Crystal record: Ti2NbCu3 (P3m1)

This crystal was built from Ti2TaCu3 (P3m1; itself made from Ti by substitution) by replacing Ta by Nb.

LDA: plane-wave DFT, gave the structure
PET-OMat-S: machine-learned potential, relaxed for itself

Computing times, on virtual CPUs of a shared Intel Xeon (Granite Rapids) server
Method | k-points | One run
LDA | 16×16×3 | 1.9 min on 1 CPU
r2SCAN+SOC | 16×16×3 | 16 min on 1 CPU
PET-OMat-S | n/a | 1.3 s on 1 CPU
One run is the wall time to compute the 6-atom cell from scratch, at fixed geometry with those k-points, plus any analysis of its bands, orbitals and charges, which differs between methods.

A machine-learned potential finds that this structure, once disturbed, distorts and gains at least 157 meV per atom. The density of states is a broadened average over interpolated bands, and can be 20% or more from the value at the Fermi level itself.

Method | Formation energy (eV/atom) | Volume per atom (Å³) | Density of states at E_F (states/eV per atom)
LDA | 0.143 | 13.71 | 1.03
PET-OMat-S | 0.136 | 14.89 | n/a

It has no band gap in LDA.

At 0 K, PET-OMat-S finds a vibration that is very soft or unstable. In LDA it is unstable against its elements.

Trigonal, P3m1 (No. 156), with a = 2.670 Å, c = 13.333 Å
Ti 1a (0, 0, 0.4276), 1a (0, 0, 0.7578)
Cu 1a (0, 0, 0.0665), 1b (1/3, 2/3, 0.5929), 1b (1/3, 2/3, 0.9199)
Nb 1b (1/3, 2/3, 0.2355)